Relaxed structures: TiPtAuCu

One point defect at a time was put into TiPtAuCu: Cu-on-Ti antisite; Au vacancy. The perfect cell has 32 atoms. Its lattice was held, and the atoms relaxed.

TiPtAuCu (I-4m2), relaxed in r2SCAN:
{"group": "I-4m2", "cell": {"a": 3.928, "c": 7.667}, "sites": [["Au", "2d", 0, 0.5, 0.75], ["Cu", "2b", 0, 0, 0.5], ["Pt", "2c", 0, 0.5, 0.25], ["Ti", "2a", 0, 0, 0]]}

TiPtAuCu (I-4m2), relaxed in PBEsol:
{"group": "I-4m2", "cell": {"a": 3.886, "c": 7.682}, "sites": [["Au", "2d", 0, 0.5, 0.75], ["Cu", "2b", 0, 0, 0.5], ["Pt", "2c", 0, 0.5, 0.25], ["Ti", "2a", 0, 0, 0]]}

A neutral Cu-on-Ti antisite in TiPtAuCu (I-4m2), 32-atom cell, relaxed in r2SCAN:
{"group": "I-4m2", "cell": {"a": 7.856, "c": 15.333}, "sites": [["Au", "8i", 0, 0.2462, 0.8768], ["Au", "8i", 0, 0.2487, 0.3765], ["Cu", "2a", 0, 0, 0], ["Cu", "2c", 0, 0.5, 0.25], ["Cu", "2d", 0, 0.5, 0.75], ["Cu", "4e", 0, 0, 0.2501], ["Cu", "8g", 0.2479, 0.2479, 0], ["Pt", "8i", 0, 0.2509, 0.6252], ["Pt", "8i", 0, 0.252, 0.1297], ["Ti", "2b", 0, 0, 0.5], ["Ti", "4f", 0, 0.5, 0.0001], ["Ti", "8h", 0.2492, 0.2508, 0.75]]}

A neutral Cu-on-Ti antisite in TiPtAuCu (I-4m2), 32-atom cell, relaxed in PBEsol:
{"group": "I-4m2", "cell": {"a": 7.772, "c": 15.364}, "sites": [["Au", "8i", 0, 0.2464, 0.8765], ["Au", "8i", 0, 0.2486, 0.3763], ["Cu", "2a", 0, 0, 0], ["Cu", "2c", 0, 0.5, 0.25], ["Cu", "2d", 0, 0.5, 0.75], ["Cu", "4e", 0, 0, 0.2502], ["Cu", "8g", 0.2482, 0.2482, 0], ["Pt", "8i", 0, 0.251, 0.6249], ["Pt", "8i", 0, 0.2521, 0.1292], ["Ti", "2b", 0, 0, 0.5], ["Ti", "4f", 0, 0.5, 0.0002], ["Ti", "8h", 0.2493, 0.2507, 0.75]]}

A neutral Au vacancy in TiPtAuCu (I-4m2), 32-atom cell, relaxed in r2SCAN:
{"group": "I-4m2", "cell": {"a": 7.856, "c": 15.333}, "sites": [["Au", "2c", 0, 0.5, 0.25], ["Au", "4e", 0, 0, 0.2508], ["Au", "8g", 0.2489, 0.2489, 0], ["Cu", "8i", 0, 0.2483, 0.1239], ["Cu", "8i", 0, 0.2497, 0.6282], ["Pt", "2a", 0, 0, 0], ["Pt", "2b", 0, 0, 0.5], ["Pt", "4f", 0, 0.5, 0.5051], ["Pt", "8h", 0.2479, 0.2521, 0.75], ["Ti", "8i", 0, 0.2528, 0.3752], ["Ti", "8i", 0, 0.2612, 0.8664]]}

A neutral Au vacancy in TiPtAuCu (I-4m2), 32-atom cell, relaxed in PBEsol:
{"group": "I-4m2", "cell": {"a": 7.772, "c": 15.364}, "sites": [["Au", "2b", 0, 0, 0.5], ["Au", "4f", 0, 0.5, 0.5006], ["Au", "8h", 0.2491, 0.2509, 0.25], ["Cu", "8i", 0, 0.2499, 0.8778], ["Cu", "8i", 0, 0.2517, 0.374], ["Pt", "2c", 0, 0.5, 0.25], ["Pt", "2d", 0, 0.5, 0.75], ["Pt", "4e", 0, 0, 0.2459], ["Pt", "8g", 0.2475, 0.2475, 0], ["Ti", "8i", 0, 0.2393, 0.1174], ["Ti", "8i", 0, 0.2479, 0.6251]]}
